Relaxed structures from a DFT study of interstitial C in GaN (P63mc)

They can include metastable forms and reference structures, such as a clean host or a free molecule. Learned potentials proposed many of the starting structures, and made any amorphous part.

A periodic cell (CGa70N70, atomic moments summing to 1.4 μB), relaxed in r2SCAN:
141
Lattice="9.5516 5.5146 -5.1844 3.1839 11.0292 5.1844 11.1435 -2.7573 5.1844" pbc="T T T"
C 9.161 7.146 -3.574
N 7.886 4.496 -3.254
N 11.149 4.613 -3.225
N 10.061 7.645 -2.737
Ga 6.313 3.618 -2.594
Ga 9.537 3.7 -2.6
Ga 7.73 6.306 -2.606
Ga 11.407 6.359 -2.455
N 1.607 0.922 -0.692
N 12.732 3.665 -0.652
N 15.894 3.666 -0.66
N 7.946 6.427 -0.669
N 6.356 3.67 -0.641
N 9.547 3.68 -0.648
N 14.35 6.432 -0.639
N 12.735 9.191 -0.635
N 11.153 11.969 -0.639
N 11.214 6.391 -0.536
N 9.55 9.273 -0.536
Ga 9.568 7.363 -0.08
Ga 3.179 1.84 0
Ga 6.367 1.837 -0.001
Ga 9.544 1.839 -0.019
Ga 12.737 1.833 -0.018
Ga 4.769 4.593 0.003
Ga 7.955 4.592 -0.008
Ga 11.146 4.557 0.034
Ga 14.316 4.591 -0.009
Ga 17.49 4.579 -0.024
Ga 6.361 7.352 -0.007
Ga 12.778 7.364 0.042
Ga 15.939 7.351 -0.001
Ga 7.928 10.133 0.034
Ga 11.173 10.143 0.042
Ga 14.332 10.114 -0.003
Ga 12.743 12.887 -0.001
N 4.772 -0.921 1.941
N 3.293 1.849 1.948
N 6.409 1.845 1.948
N 9.549 1.839 1.931
N 12.736 1.839 1.932
N 15.892 1.824 1.945
N 7.96 4.598 1.943
N 14.278 4.597 1.941
N 17.382 4.584 1.929
N 1.655 4.686 1.948
N 6.369 7.354 1.943
N 9.55 7.353 1.904
N 15.933 7.35 1.949
N 14.329 10.112 1.947
N 17.504 10.112 1.94
N 9.528 12.828 1.942
N 12.739 12.883 1.95
N 15.917 12.861 1.94
N 4.786 4.603 1.953
N 11.125 4.577 1.973
N 12.747 7.36 1.977
N 19.121 7.351 1.96
N 7.934 10.105 1.973
N 11.154 10.118 1.978
Ga 11.144 0.932 2.545
Ga 4.85 0.915 2.588
Ga 7.98 0.909 2.584
Ga 14.309 0.91 2.589
Ga 3.197 3.685 2.597
Ga 6.373 3.682 2.589
Ga 9.535 3.665 2.598
Ga 12.714 3.669 2.599
Ga 15.837 3.661 2.591
Ga 4.783 6.438 2.589
Ga 7.968 6.439 2.569
Ga 11.133 6.433 2.563
Ga 14.337 6.43 2.587
Ga 17.523 6.411 2.584
Ga 6.349 9.184 2.597
Ga 9.545 9.184 2.563
Ga 12.743 9.196 2.602
Ga 15.917 9.187 2.584
Ga 19.089 9.207 2.581
Ga 7.943 11.935 2.599
Ga 14.322 11.95 2.584
Ga 17.509 11.948 2.576
Ga 11.144 11.96 2.587
Ga 15.925 14.686 2.581
Ga 20.763 6.698 2.729
N 9.451 -1.895 4.408
N 7.975 0.908 4.541
N 11.154 0.934 4.49
N 14.322 0.916 4.545
N 6.368 3.674 4.54
N 9.545 3.66 4.548
N 12.734 3.675 4.545
N 15.907 3.67 4.543
N 4.774 6.436 4.54
N 7.955 6.431 4.526
N 11.132 6.426 4.519
N 14.33 6.427 4.531
N 17.512 6.429 4.537
N 3.181 9.21 4.541
N 6.349 9.194 4.548
N 9.539 9.185 4.519
N 12.729 9.187 4.545
N 15.915 9.188 4.535
N 19.092 9.195 4.533
N 7.957 11.948 4.545
N 14.322 11.947 4.534
N 17.505 11.944 4.524
N 20.673 11.933 4.525
N 11.138 11.954 4.531
Ga 11.067 -0.96 4.919
Ga 12.727 7.336 5.149
Ga 11.124 10.113 5.149
Ga 9.572 1.813 5.186
Ga 12.733 1.836 5.184
Ga 7.959 4.595 5.173
Ga 11.135 4.593 5.17
Ga 14.325 4.598 5.184
Ga 15.915 7.347 5.166
Ga 6.366 7.354 5.172
Ga 9.546 7.351 5.159
Ga 4.762 10.142 5.185
Ga 7.952 10.107 5.169
Ga 14.322 10.108 5.17
Ga 17.508 10.115 5.167
Ga 20.685 10.105 5.176
Ga 19.092 12.862 5.173
Ga 22.261 12.861 5.161
N 11.139 4.596 7.127
N 14.353 4.629 7.133
N 9.544 7.35 7.113
N 12.725 7.324 7.094
N 15.918 7.353 7.116
N 11.112 10.117 7.094
N 14.317 10.105 7.122
N 17.512 10.112 7.117
Ga 12.689 9.165 7.678
Ga 15.93 9.187 7.73
Ga 12.768 3.745 7.772
Ga 11.128 6.432 7.759
Ga 14.328 6.458 7.769
Ga 9.54 9.181 7.759

A periodic cell (CGa70N70, charge -1, atomic moments summing to 0.6 μB), relaxed in r2SCAN:
141
Lattice="9.5516 5.5146 -5.1844 3.1839 11.0292 5.1844 11.1435 -2.7573 5.1844" pbc="T T T"
C 9.161 7.158 -3.455
N 7.867 4.461 -3.263
N 11.15 4.618 -3.229
Ga 6.302 3.605 -2.595
Ga 9.531 3.708 -2.607
Ga 7.706 6.299 -2.634
Ga 11.399 6.383 -2.454
N 9.984 7.588 -2.412
N 1.613 0.923 -0.698
N 12.739 3.648 -0.66
N 9.546 3.678 -0.653
N 15.896 3.662 -0.67
N 7.888 6.393 -0.682
N 6.345 3.655 -0.644
N 14.37 6.429 -0.648
N 12.732 9.188 -0.638
N 11.16 11.984 -0.648
N 11.289 6.345 -0.513
N 9.545 9.355 -0.517
Ga 9.581 7.366 -0.31
Ga 3.184 1.831 -0.016
Ga 6.365 1.827 -0.005
Ga 9.542 1.839 -0.025
Ga 12.739 1.827 -0.023
Ga 11.154 4.542 0.035
Ga 4.763 4.588 -0.001
Ga 7.945 4.589 -0.014
Ga 14.316 4.589 -0.017
Ga 17.495 4.576 -0.022
Ga 6.353 7.344 -0.014
Ga 15.95 7.347 -0.006
Ga 12.795 7.357 0.044
Ga 7.919 10.145 0.033
Ga 14.327 10.111 -0.011
Ga 11.173 10.157 0.041
Ga 12.745 12.896 -0.006
N 9.549 7.351 1.821
N 4.775 -0.926 1.929
N 3.296 1.845 1.926
N 6.41 1.839 1.942
N 9.55 1.83 1.923
N 12.732 1.835 1.925
N 15.884 1.817 1.938
N 7.952 4.588 1.939
N 14.26 4.596 1.933
N 17.333 4.586 1.919
N 1.648 4.681 1.926
N 6.357 7.351 1.94
N 15.933 7.352 1.944
N 14.332 10.114 1.942
N 17.504 10.113 1.928
N 9.52 12.814 1.933
N 12.74 12.884 1.945
N 15.919 12.861 1.928
N 4.775 4.596 1.95
N 11.115 4.566 1.974
N 19.124 7.348 1.957
N 12.755 7.365 1.98
N 7.921 10.101 1.973
N 11.162 10.121 1.978
Ga 7.982 6.447 2.524
Ga 11.115 6.441 2.518
Ga 9.544 9.162 2.518
Ga 4.847 0.91 2.581
Ga 7.981 0.903 2.579
Ga 11.142 0.922 2.551
Ga 14.303 0.904 2.583
Ga 3.176 3.671 2.589
Ga 6.365 3.677 2.581
Ga 9.528 3.658 2.59
Ga 12.702 3.666 2.592
Ga 15.817 3.655 2.59
Ga 4.774 6.432 2.582
Ga 14.337 6.427 2.582
Ga 17.525 6.402 2.577
Ga 6.34 9.181 2.59
Ga 12.745 9.198 2.597
Ga 15.921 9.188 2.576
Ga 19.09 9.2 2.574
Ga 7.936 11.926 2.591
Ga 17.51 11.947 2.566
Ga 11.143 11.961 2.581
Ga 14.324 11.953 2.576
Ga 15.921 14.69 2.573
Ga 20.774 6.664 2.727
N 9.485 -1.875 4.442
N 7.981 0.906 4.533
N 11.158 0.938 4.482
N 14.319 0.913 4.535
N 6.366 3.672 4.534
N 9.539 3.657 4.542
N 12.728 3.68 4.537
N 15.888 3.666 4.541
N 4.771 6.434 4.535
N 7.957 6.432 4.499
N 11.13 6.428 4.495
N 14.327 6.427 4.528
N 17.509 6.427 4.531
N 3.183 9.215 4.534
N 6.345 9.191 4.542
N 9.541 9.18 4.495
N 12.731 9.188 4.541
N 15.914 9.187 4.528
N 19.082 9.208 4.525
N 7.961 11.94 4.535
N 11.139 11.95 4.526
N 14.322 11.944 4.528
N 17.505 11.943 4.515
N 20.674 11.936 4.516
Ga 11.103 -0.939 5.065
Ga 9.545 7.348 5.141
Ga 12.722 7.337 5.141
Ga 11.123 10.106 5.141
Ga 9.578 1.808 5.183
Ga 12.729 1.84 5.167
Ga 7.957 4.599 5.158
Ga 11.129 4.596 5.154
Ga 14.315 4.598 5.181
Ga 6.369 7.349 5.158
Ga 15.915 7.345 5.16
Ga 4.762 10.148 5.183
Ga 7.954 10.098 5.153
Ga 14.322 10.107 5.166
Ga 17.503 10.117 5.162
Ga 20.684 10.105 5.167
Ga 19.093 12.861 5.167
Ga 22.262 12.867 5.163
N 11.137 4.598 7.114
N 14.346 4.629 7.128
N 9.544 7.348 7.099
N 12.722 7.334 7.091
N 15.911 7.356 7.109
N 11.12 10.109 7.091
N 14.316 10.104 7.112
N 17.506 10.108 7.111
Ga 12.704 9.174 7.71
Ga 15.919 9.189 7.739
Ga 12.76 3.737 7.765
Ga 11.129 6.433 7.751
Ga 14.323 6.459 7.764
Ga 9.544 9.179 7.751

A periodic cell (CGa70N70, charge +1, atomic moments summing to 0.8 μB), relaxed in r2SCAN:
141
Lattice="9.5516 5.5146 -5.1844 3.1839 11.0292 5.1844 11.1435 -2.7573 5.1844" pbc="T T T"
C 9.889 7.166 -3.519
N 11.181 4.53 -3.251
N 7.946 4.601 -3.227
N 9.022 7.651 -2.778
Ga 6.344 3.645 -2.593
Ga 9.555 3.684 -2.583
Ga 11.4 6.3 -2.557
Ga 7.625 6.312 -2.443
N 1.678 0.869 -0.748
N 12.734 3.676 -0.651
N 6.358 3.666 -0.639
N 9.546 3.68 -0.637
N 15.917 3.675 -0.645
N 7.903 6.4 -0.561
N 11.151 6.43 -0.65
N 14.332 6.433 -0.639
N 12.732 9.192 -0.633
N 9.554 9.256 -0.556
N 11.152 11.96 -0.639
Ga 3.215 1.824 -0.026
Ga 6.38 1.829 0.004
Ga 9.554 1.835 -0.009
Ga 12.74 1.84 -0.011
Ga 4.768 4.59 0.005
Ga 7.948 4.557 0.041
Ga 11.14 4.586 0.004
Ga 14.322 4.594 -0.006
Ga 17.505 4.593 -0.01
Ga 6.321 7.364 0.042
Ga 9.535 7.361 -0.043
Ga 12.742 7.359 0.01
Ga 15.922 7.356 0.006
Ga 7.926 10.14 0.039
Ga 11.175 10.138 0.045
Ga 14.328 10.111 0.005
Ga 12.743 12.877 0.006
N 4.792 -0.926 1.947
N 3.285 1.841 1.934
N 9.56 1.843 1.942
N 12.744 1.846 1.941
N 11.124 4.597 1.948
N 14.275 4.605 1.943
N 17.397 4.601 1.946
N 9.547 7.355 1.918
N 19.05 7.433 1.947
N 17.486 10.136 1.94
N 15.924 12.85 1.941
N 9.556 12.858 1.945
N 6.408 1.841 1.954
N 15.91 1.837 1.955
N 1.585 4.601 1.96
N 4.768 4.595 1.956
N 7.951 4.587 1.975
N 6.356 7.349 1.973
N 12.726 7.359 1.952
N 15.907 7.36 1.956
N 7.948 10.112 1.97
N 11.15 10.12 1.977
N 14.318 10.115 1.954
N 12.735 12.882 1.956
Ga 11.152 0.935 2.548
Ga 4.851 0.907 2.596
Ga 7.985 0.916 2.593
Ga 14.321 0.914 2.587
Ga 3.188 3.671 2.605
Ga 6.361 3.673 2.603
Ga 9.545 3.675 2.597
Ga 12.705 3.679 2.593
Ga 15.823 3.672 2.595
Ga 4.77 6.429 2.603
Ga 7.964 6.435 2.581
Ga 11.132 6.437 2.579
Ga 14.312 6.438 2.585
Ga 17.491 6.443 2.595
Ga 6.365 9.184 2.598
Ga 9.551 9.188 2.58
Ga 12.736 9.193 2.599
Ga 15.91 9.201 2.587
Ga 19.068 9.264 2.585
Ga 7.966 11.947 2.592
Ga 11.15 11.957 2.599
Ga 14.327 11.951 2.588
Ga 17.514 11.959 2.584
Ga 15.958 14.662 2.585
Ga 20.642 6.775 2.748
N 9.539 -1.847 4.506
N 11.147 0.926 4.51
N 14.32 0.911 4.546
N 6.364 3.675 4.55
N 9.552 3.672 4.546
N 12.724 3.669 4.548
N 15.897 3.671 4.548
N 7.969 6.431 4.532
N 11.142 6.43 4.531
N 14.321 6.427 4.534
N 17.516 6.427 4.543
N 3.186 9.2 4.544
N 6.384 9.174 4.542
N 9.559 9.183 4.532
N 12.739 9.187 4.547
N 15.924 9.191 4.541
N 19.104 9.203 4.535
N 7.986 11.938 4.539
N 11.151 11.948 4.543
N 14.332 11.949 4.541
N 17.515 11.957 4.533
N 20.697 11.954 4.547
N 7.966 0.916 4.552
N 4.774 6.433 4.55
Ga 11.203 -0.961 4.88
Ga 9.555 1.839 5.176
Ga 12.731 1.833 5.178
Ga 7.957 4.598 5.174
Ga 11.137 4.6 5.182
Ga 14.31 4.597 5.184
Ga 6.377 7.339 5.176
Ga 12.731 7.346 5.169
Ga 15.911 7.346 5.161
Ga 9.557 7.35 5.177
Ga 4.799 10.092 5.159
Ga 7.973 10.099 5.175
Ga 11.143 10.109 5.169
Ga 14.328 10.109 5.173
Ga 17.515 10.124 5.166
Ga 20.698 10.115 5.18
Ga 19.101 12.87 5.184
Ga 22.287 12.872 5.176
N 11.145 4.604 7.137
N 14.333 4.604 7.135
N 12.737 7.345 7.121
N 15.923 7.329 7.106
N 9.557 7.351 7.13
N 11.144 10.114 7.123
N 14.34 10.106 7.135
N 17.536 10.119 7.109
Ga 12.725 9.181 7.727
Ga 15.964 9.166 7.691
Ga 12.753 3.711 7.778
Ga 11.147 6.442 7.777
Ga 14.329 6.441 7.769
Ga 9.565 9.184 7.771

A periodic cell (CGa70N70, charge +3, atomic moments summing to 0.8 μB), relaxed in r2SCAN:
141
Lattice="9.5516 5.5146 -5.1844 3.1839 11.0292 5.1844 11.1435 -2.7573 5.1844" pbc="T T T"
N 7.981 4.595 -3.261
N 11.183 4.537 -3.162
N 9.793 7.213 -3.189
Ga 6.372 3.668 -2.601
Ga 9.551 3.663 -2.571
Ga 7.908 6.376 -2.578
Ga 11.388 6.296 -2.41
N 6.372 3.681 -0.65
N 7.987 6.44 -0.663
N 9.566 9.167 -0.656
N 9.549 3.691 -0.637
N 12.744 3.673 -0.629
N 15.888 3.666 -0.649
N 14.354 6.431 -0.608
N 12.749 9.194 -0.608
N 11.15 11.937 -0.646
N 11.194 6.412 -0.539
N 1.438 1.014 -0.09
Ga 6.375 1.85 -0.006
Ga 12.774 1.842 -0.031
Ga 9.518 1.856 -0.041
Ga 4.793 4.607 0.007
Ga 7.959 4.598 0.004
Ga 11.152 4.555 0.043
Ga 14.324 4.593 0.014
Ga 17.445 4.601 -0.022
Ga 6.383 7.349 0.004
Ga 9.575 7.34 0.01
Ga 15.934 7.367 0.012
Ga 7.968 10.098 -0.002
Ga 11.156 10.105 0.01
Ga 14.341 10.119 0.019
Ga 12.733 12.855 -0.001
Ga 3.303 1.9 0.117
Ga 12.785 7.368 0.056
C 0.546 1.521 0.742
N 15.935 1.837 1.946
N 6.385 1.853 1.943
N 9.507 1.887 1.899
N 12.805 1.876 1.912
N 1.614 4.568 1.937
N 7.95 4.62 1.947
N 17.549 4.589 1.925
N 19.132 7.313 1.929
N 9.555 7.352 1.947
N 7.959 10.114 1.947
N 9.546 12.867 1.942
N 4.774 -0.92 1.961
N 3.263 1.837 2.035
N 4.781 4.599 1.955
N 11.154 4.581 1.977
N 14.359 4.604 1.958
N 6.37 7.364 1.952
N 12.754 7.356 1.992
N 15.948 7.356 1.969
N 11.143 10.105 1.957
N 14.335 10.108 1.98
N 17.518 10.088 1.966
N 15.933 12.841 1.958
N 12.739 12.868 1.952
Ga 11.155 1.134 2.434
Ga 4.855 0.905 2.635
Ga 7.959 0.928 2.572
Ga 14.351 0.932 2.598
Ga 3.215 3.688 2.638
Ga 6.373 3.687 2.599
Ga 9.531 3.713 2.596
Ga 12.771 3.708 2.601
Ga 15.934 3.671 2.593
Ga 4.788 6.433 2.601
Ga 7.961 6.448 2.596
Ga 11.146 6.431 2.585
Ga 14.352 6.434 2.593
Ga 17.529 6.422 2.587
Ga 20.726 6.505 2.613
Ga 6.385 9.19 2.596
Ga 9.548 9.185 2.584
Ga 12.736 9.195 2.601
Ga 15.924 9.189 2.611
Ga 19.115 9.173 2.579
Ga 7.974 11.939 2.594
Ga 11.139 11.948 2.569
Ga 14.329 11.948 2.593
Ga 17.533 11.93 2.577
Ga 15.967 14.652 2.621
Ga 10.79 -0.714 4.265
N 9.371 -1.91 4.384
N 11.118 1.113 4.393
N 7.969 0.918 4.528
N 9.534 3.712 4.543
N 12.756 3.681 4.548
N 15.939 3.675 4.541
N 7.958 6.447 4.546
N 11.138 6.426 4.53
N 14.343 6.419 4.54
N 17.528 6.423 4.535
N 3.193 9.208 4.547
N 6.36 9.214 4.55
N 9.529 9.186 4.528
N 19.116 9.168 4.532
N 7.939 11.945 4.548
N 17.531 11.941 4.528
N 20.696 11.928 4.531
N 11.127 11.953 4.514
N 14.326 0.904 4.553
N 6.37 3.682 4.551
N 4.782 6.44 4.554
N 12.723 9.188 4.574
N 15.912 9.196 4.617
N 14.327 11.962 4.569
Ga 12.735 7.315 5.138
Ga 15.929 7.311 5.148
Ga 11.102 10.123 5.135
Ga 14.291 10.133 5.138
Ga 17.556 10.122 5.143
Ga 9.518 1.895 5.168
Ga 12.749 1.853 5.172
Ga 7.948 4.614 5.191
Ga 11.149 4.594 5.172
Ga 14.346 4.588 5.191
Ga 6.375 7.347 5.19
Ga 9.557 7.351 5.176
Ga 7.963 10.109 5.202
Ga 20.701 10.098 5.175
Ga 19.114 12.863 5.175
Ga 22.275 12.85 5.159
Ga 4.781 9.982 5.291
N 11.151 4.562 7.125
N 14.342 4.589 7.142
N 9.563 7.343 7.127
N 12.733 7.278 7.085
N 15.918 7.34 7.141
N 11.082 10.133 7.078
N 17.529 10.124 7.137
N 14.276 10.144 7.295
Ga 15.93 9.192 7.404
Ga 12.56 9.08 7.607
Ga 12.751 3.671 7.77
Ga 11.129 6.39 7.764
Ga 14.326 6.416 7.777
Ga 9.53 9.174 7.771

A periodic cell (CGa36N36, charge +2), relaxed in r2SCAN:
73
Lattice="9.5516 0 0 4.7758 8.2719 0 0 0 10.3689" pbc="T T T"
Ga 3.194 1.748 0.028
Ga 9.567 1.747 0.034
Ga 6.383 1.796 0.002
Ga 11.155 4.545 0.001
Ga 4.824 4.577 0.028
Ga 7.937 4.575 0.03
Ga 6.382 7.309 0.003
Ga 9.535 7.319 0.004
Ga 12.779 7.316 0.004
N 6.377 1.798 1.946
N 6.376 7.307 1.949
N 9.537 7.325 1.928
N 12.765 7.322 1.929
N 3.19 1.776 1.952
N 9.563 1.777 1.958
N 4.801 4.559 1.954
N 7.954 4.562 1.957
N 11.153 4.559 1.959
Ga 3.227 3.614 2.526
Ga 9.528 3.615 2.532
Ga 11.15 6.451 2.491
Ga 1.6 0.863 2.598
Ga 4.79 0.88 2.587
Ga 7.963 0.879 2.59
Ga 6.379 3.629 2.602
Ga 4.79 6.395 2.592
Ga 7.962 6.396 2.594
N 11.157 6.484 4.428
N 1.607 0.878 4.548
N 4.788 0.896 4.534
N 7.976 0.898 4.537
N 3.215 3.635 4.495
N 9.56 3.639 4.503
N 4.787 6.395 4.546
N 7.976 6.395 4.546
N 6.385 3.643 4.553
Ga 11.165 4.617 4.707
Ga 3.193 1.803 5.145
Ga 9.56 7.33 5.136
Ga 12.755 7.332 5.142
Ga 6.382 1.803 5.168
Ga 9.572 1.803 5.152
Ga 4.79 4.559 5.16
Ga 7.981 4.559 5.162
Ga 6.381 7.311 5.18
N 11.212 5.021 6.737
N 3.202 1.747 7.11
N 9.552 1.744 7.114
N 6.378 1.792 7.128
N 4.792 4.541 7.128
N 7.979 4.538 7.131
N 6.379 7.288 7.132
N 9.539 7.32 7.104
N 12.77 7.328 7.109
C 11.139 4.064 7.431
Ga 1.599 0.843 7.776
Ga 4.796 0.864 7.763
Ga 7.962 0.866 7.767
Ga 6.384 3.632 7.767
Ga 4.791 6.385 7.775
Ga 7.963 6.381 7.778
Ga 3.502 3.421 7.932
Ga 9.269 3.417 7.944
Ga 11.157 6.716 7.864
N 1.605 0.873 9.717
N 4.793 0.876 9.707
N 7.971 0.873 9.712
N 6.381 3.632 9.715
N 4.794 6.388 9.715
N 7.97 6.388 9.717
N 11.155 6.393 9.732
N 3.224 3.616 9.79
N 9.534 3.615 9.806

A periodic cell (CGa36N36, charge +2), relaxed in r2SCAN:
73
Lattice="9.5516 0 0 4.7758 8.2719 0 0 0 10.3689" pbc="T T T"
Ga 6.385 1.833 0.009
Ga 3.235 1.855 0.042
Ga 9.536 1.854 0.043
Ga 4.8 4.549 0.024
Ga 7.975 4.546 0.017
Ga 11.164 4.593 0.006
Ga 6.386 7.364 0.009
Ga 9.605 7.371 0.018
Ga 12.718 7.374 0.027
N 4.791 4.548 1.949
N 7.981 4.544 1.94
N 9.597 7.352 1.939
N 12.73 7.353 1.949
N 3.216 1.829 1.971
N 6.382 1.823 1.956
N 9.55 1.828 1.97
N 11.162 4.578 1.955
N 6.388 7.327 1.974
Ga 1.607 0.941 2.533
Ga 4.741 6.386 2.499
Ga 8.038 6.381 2.482
Ga 4.801 0.908 2.603
Ga 7.964 0.91 2.607
Ga 3.196 3.66 2.611
Ga 6.386 3.651 2.599
Ga 9.576 3.658 2.605
Ga 11.162 6.412 2.599
N 8.06 6.373 4.426
N 1.614 0.894 4.512
N 4.742 6.385 4.45
N 11.171 6.412 4.549
N 4.797 0.902 4.555
N 7.975 0.904 4.557
N 3.199 3.646 4.561
N 9.584 3.642 4.554
N 6.389 3.668 4.553
Ga 6.407 7.274 4.639
Ga 7.993 4.572 5.147
Ga 9.581 7.336 5.145
Ga 3.201 1.805 5.171
Ga 6.385 1.827 5.187
Ga 9.574 1.802 5.168
Ga 4.789 4.575 5.156
Ga 11.164 4.576 5.178
Ga 12.757 7.339 5.152
C 6.434 6.841 6.628
N 3.196 1.82 7.136
N 6.376 1.824 7.138
N 9.556 1.826 7.133
N 4.788 4.579 7.128
N 7.98 4.562 7.122
N 11.16 4.583 7.135
N 9.562 7.346 7.116
N 12.739 7.349 7.121
N 6.301 7.532 7.584
Ga 4.793 0.913 7.786
Ga 7.961 0.915 7.788
Ga 3.196 3.657 7.773
Ga 6.379 3.65 7.78
Ga 9.578 3.657 7.773
Ga 11.153 6.424 7.761
Ga 4.492 6.268 7.938
Ga 8.262 6.254 7.922
Ga 1.599 1.221 7.952
N 4.793 0.917 9.725
N 7.978 0.918 9.727
N 3.204 3.674 9.719
N 6.386 3.667 9.718
N 9.574 3.673 9.718
N 11.164 6.428 9.707
N 1.611 0.96 9.827
N 4.777 6.42 9.796
N 7.992 6.419 9.78

A periodic cell (CGa70N70, atomic moments summing to 1.4 μB), relaxed in r2SCAN:
141
Lattice="9.5516 5.5146 -5.1844 3.1839 11.0292 5.1844 11.1435 -2.7573 5.1844" pbc="T T T"
N 11.021 4.592 -3.261
N 7.913 4.596 -3.241
N 9.564 7.353 -3.235
Ga 6.345 3.668 -2.584
Ga 9.472 3.664 -2.594
Ga 7.971 6.429 -2.597
Ga 11.155 6.422 -2.6
N 12.717 3.664 -0.686
N 7.967 6.426 -0.652
N 11.137 11.944 -0.657
N 1.609 0.909 -0.645
N 6.364 3.669 -0.637
N 9.541 3.669 -0.644
N 11.15 6.429 -0.649
N 9.55 9.188 -0.649
N 12.723 9.196 -0.649
N 16.009 3.638 -0.533
N 14.34 6.53 -0.532
Ga 14.35 4.609 -0.114
Ga 3.198 1.822 0.009
Ga 6.367 1.831 0.01
Ga 9.545 1.834 -0.001
Ga 12.733 1.832 -0.008
Ga 4.77 4.595 -0.013
Ga 7.956 4.593 -0.004
Ga 11.137 4.596 -0.008
Ga 17.565 4.609 0.043
Ga 6.363 7.335 -0.038
Ga 9.554 7.348 -0.019
Ga 12.712 7.375 0.031
Ga 15.958 7.392 0.043
Ga 7.961 10.111 -0.013
Ga 11.14 10.115 -0.013
Ga 14.318 10.102 -0.008
Ga 12.724 12.861 -0.01
N 12.737 1.84 1.94
N 1.586 4.602 1.938
N 4.771 4.597 1.942
N 7.984 4.626 1.947
N 11.147 4.596 1.94
N 14.327 4.595 1.886
N 6.359 7.319 1.906
N 9.554 7.351 1.933
N 19.109 7.356 1.947
N 7.948 10.104 1.947
N 11.142 10.11 1.938
N 14.303 10.069 1.943
N 17.518 10.12 1.949
N 15.854 12.761 1.924
N 9.551 12.866 1.938
N 12.71 12.853 1.946
N 9.563 1.844 1.951
N 15.905 1.823 1.97
N 3.196 1.85 1.962
N 6.431 1.927 1.955
N 17.528 4.606 1.978
N 12.715 7.348 1.97
N 15.937 7.362 1.979
C 5.122 -0.716 2.387
Ga 6.314 9.16 2.484
Ga 7.973 0.927 2.601
Ga 11.149 0.924 2.585
Ga 14.315 0.913 2.596
Ga 3.169 3.696 2.585
Ga 6.396 3.742 2.591
Ga 9.559 3.679 2.585
Ga 12.747 3.683 2.563
Ga 15.911 3.681 2.553
Ga 4.762 6.431 2.573
Ga 11.132 6.426 2.596
Ga 14.327 6.424 2.553
Ga 17.524 6.441 2.605
Ga 20.697 6.433 2.583
Ga 7.964 6.454 2.581
Ga 9.562 9.18 2.554
Ga 12.717 9.175 2.6
Ga 15.921 9.203 2.588
Ga 19.104 9.193 2.583
Ga 11.124 11.937 2.593
Ga 14.276 11.885 2.59
Ga 7.956 11.963 2.554
Ga 17.506 11.964 2.584
Ga 15.66 14.555 2.578
Ga 4.84 1.154 2.72
N 6.257 9.125 4.397
N 9.583 -1.842 4.547
N 11.149 0.918 4.538
N 14.324 0.906 4.546
N 6.381 3.704 4.547
N 9.555 3.68 4.538
N 12.737 3.676 4.52
N 15.912 3.67 4.514
N 4.75 6.414 4.523
N 11.131 6.436 4.546
N 14.319 6.429 4.514
N 17.51 6.432 4.549
N 7.96 6.451 4.539
N 3.155 9.177 4.523
N 9.559 9.19 4.509
N 12.729 9.19 4.547
N 15.917 9.2 4.532
N 19.101 9.19 4.535
N 11.137 11.943 4.549
N 14.317 11.94 4.541
N 20.694 11.933 4.536
N 7.964 11.953 4.51
N 17.512 11.954 4.536
N 7.967 0.922 4.552
Ga 7.877 10.061 4.879
Ga 6.338 7.335 5.149
Ga 15.902 7.357 5.147
Ga 4.747 10.093 5.149
Ga 11.168 -0.92 5.183
Ga 9.562 1.844 5.181
Ga 12.738 1.842 5.17
Ga 7.971 4.617 5.183
Ga 11.148 4.595 5.17
Ga 14.328 4.596 5.156
Ga 12.732 7.348 5.171
Ga 9.545 7.373 5.194
Ga 11.137 10.111 5.195
Ga 14.324 10.107 5.181
Ga 17.508 10.114 5.165
Ga 20.698 10.104 5.172
Ga 19.111 12.835 5.216
Ga 22.276 12.863 5.177
N 7.46 9.814 6.692
N 11.146 4.588 7.123
N 14.323 4.593 7.111
N 12.734 7.348 7.127
N 9.567 7.358 7.147
N 15.886 7.362 7.091
N 11.252 10.121 7.14
N 14.366 10.116 7.131
N 17.511 10.113 7.118
Ga 12.736 3.677 7.761
Ga 11.153 6.412 7.77
Ga 14.318 6.424 7.758
Ga 12.806 9.183 7.776
Ga 15.939 9.184 7.766
Ga 9.785 9.131 7.904

A periodic cell (CGa36N36, charge -1, atomic moments summing to 0.7 μB), relaxed in r2SCAN:
73
Lattice="9.5516 0 0 4.7758 8.2719 0 0 0 10.3689" pbc="T T T"
Ga 6.404 1.808 0.03
Ga 4.804 4.551 0.025
Ga 8.015 4.566 0.036
Ga 9.6 7.324 0.024
Ga 12.775 7.33 0.03
Ga 6.406 7.351 0.005
Ga 9.657 1.794 0.056
Ga 11.233 4.505 0.06
N 2.508 1.81 1.286
N 6.408 1.823 1.977
N 9.478 1.81 2.01
N 4.825 4.615 1.98
N 7.998 4.58 1.98
N 11.185 4.605 2.013
N 6.39 7.318 1.967
N 9.592 7.328 1.972
N 12.757 7.332 1.985
C 3.329 1.969 2.37
Ga 1.505 0.861 2.626
Ga 7.942 0.891 2.631
Ga 6.396 3.658 2.609
Ga 9.598 3.651 2.603
Ga 4.806 6.426 2.603
Ga 7.995 6.423 2.598
Ga 11.166 6.423 2.622
Ga 4.855 0.879 2.672
Ga 3.236 3.809 2.788
N 1.595 0.896 4.594
N 4.856 0.896 4.648
N 7.98 0.899 4.579
N 6.413 3.672 4.57
N 9.596 3.674 4.561
N 4.81 6.435 4.556
N 8.007 6.42 4.553
N 11.178 6.434 4.579
N 3.234 3.766 4.738
Ga 3.225 1.85 5.121
Ga 6.42 1.84 5.235
Ga 9.557 1.84 5.186
Ga 8.006 4.585 5.206
Ga 11.152 4.615 5.25
Ga 6.41 7.321 5.181
Ga 9.591 7.336 5.221
Ga 12.772 7.341 5.221
Ga 4.858 4.625 5.253
N 3.21 1.809 7.125
N 9.543 1.841 7.116
N 6.406 7.279 7.108
N 6.418 1.831 7.176
N 4.849 4.591 7.181
N 8.002 4.571 7.165
N 11.152 4.588 7.182
N 9.589 7.308 7.166
N 12.773 7.329 7.177
Ga 1.571 0.864 7.635
Ga 4.827 0.885 7.733
Ga 3.226 3.679 7.715
Ga 8 0.901 7.828
Ga 9.586 3.648 7.827
Ga 6.416 3.66 7.828
Ga 4.819 6.416 7.828
Ga 7.993 6.406 7.807
Ga 11.18 6.408 7.838
N 1.508 0.801 9.515
N 3.253 3.665 9.648
N 4.852 0.866 9.686
N 8.002 0.898 9.77
N 9.607 3.638 9.775
N 6.419 3.651 9.773
N 4.811 6.395 9.77
N 8.002 6.407 9.757
N 11.192 6.381 9.779
Ga 3.16 1.736 9.981
